ZrAsF (F-43m)

The starting structure is that of CeO2 (Fm-3m), with O replaced by equal parts of As and F and Ce replaced by Zr in one ordered arrangement.

GPAW relaxed the cell in PBE, with GPAW's PBE PAW data sets, plane waves to 600 eV, Gaussian smearing of 0.02 eV. That geometry also served for the hybrid PBE0 (VASP). A copy was also relaxed with the machine-learned potential SevenNet-0 and r2SCAN (GPAW).

Computing times, on virtual CPUs of a shared server
Method | k-points | One run
PBE (GPAW) | 8×8×8 | 28 s on 1 CPU
r2SCAN (GPAW) | 8×8×8 | 46 s on 2 CPUs
PBE0 (VASP) | 4×4×4 | not given
SevenNet-0 | n/a | under 1 s on 1 CPU
One run is the wall time to compute the 3-atom cell from scratch, at fixed geometry with those k-points, plus any analysis of its bands, orbitals and charges, which differs between methods.

A machine-learned potential finds that this structure, once disturbed, distorts and gains at least 235 meV per atom.

The crystal is cubic (F-43m). Its primitive cell in POSCAR format:
ZrAsF
1.0
0 3.068 3.068
3.068 0 3.068
3.068 3.068 0
F As Zr
1 1 1
Direct
0.25 0.25 0.25
0.75 0.75 0.75
0 0 0

Zr has 4 As at 2.66 and 4 F at 2.66 Å.

Property | PBE | PBE0 | SevenNet-0 | r2SCAN
Band gap (eV) | 1.86 | 3.57 | n/a | 2.23
Formation energy (eV/atom) | −1.533 | n/a | −1.452 | n/a
Volume per atom (Å³) | 19.25 | n/a | 19.27 | 18.93
Highest TO phonon at Γ (cm⁻¹) | 231 | n/a | 224 | n/a

In PBE the gap is indirect; the valence edge is mainly As p and F p; the conduction edge is mainly Zr d.

At 0 K, PBE finds it unstable against strain.